Crystal record: InRuSn4 (I4/mcm)

This crystal was modelled from MgRuSn4 (I4/mcm) by replacing Mg by In.

PBE: plane-wave DFT, gave the structure
SevenNet-l3i5: machine-learned potential, relaxed for itself
r2SCAN: meta-GGA DFT, relaxed for itself

Computing times, on virtual CPUs of a shared Intel Xeon (Granite Rapids) server
Method | k-points | One run
PBE | 7×7×7 | 2.9 min on 1 CPU
r2SCAN | 7×7×7 | 1.8 min on 2 CPUs
SevenNet-l3i5 | n/a | under 1 s on 1 CPU
One run is the wall time to compute the 12-atom cell from scratch, at fixed geometry with those k-points, plus any analysis of its bands, orbitals and charges, which differs between methods.

The density of states is a broadened average over interpolated bands, and can be 20% or more from the value at the Fermi level itself.

The crystal is tetragonal (I4/mcm). Its primitive cell in fractional coordinates:
a, b, c = 7.64, 7.64, 7.64 Å; α, β, γ = 125.07°, 125.07°, 81.42°
In 0.5 0.5 0
In 0 0 0
Ru 0.75 0.75 0
Ru 0.25 0.25 0
Sn 0.0094 0.2017 0.5
Sn 0.2017 0.7017 0.1923
Sn 0.5094 0.0094 0.8077
Sn 0.4906 0.9906 0.1923
Sn 0.7983 0.2983 0.8077
Sn 0.9906 0.7983 0.5
Sn 0.2983 0.4906 0.5
Sn 0.7017 0.5094 0.5

Formation energy (eV/atom): PBE gives −0.019, SevenNet-l3i5 gives −0.053, r2SCAN gives 0.022
Volume per atom (Å³): PBE gives 23.97, SevenNet-l3i5 gives 23.78, r2SCAN gives 23.23
Bulk modulus (GPa): PBE gives 65, SevenNet-l3i5 gives 55, r2SCAN gives 74
Density of states within 0.4 eV of E_F (states/eV per atom): PBE gives 0.52, r2SCAN gives 0.49
Shear modulus (GPa): PBE gives 21, SevenNet-l3i5 gives 13, r2SCAN gives 17
Highest phonon at Γ (cm⁻¹): PBE gives 157, SevenNet-l3i5 gives 143, r2SCAN gives 163

It has no band gap in PBE.

At 0 K, PBE finds no imaginary vibration at the zone centre, though SevenNet-l3i5 finds it unstable, with imaginary vibration at the zone centre (down to 31i cm⁻¹).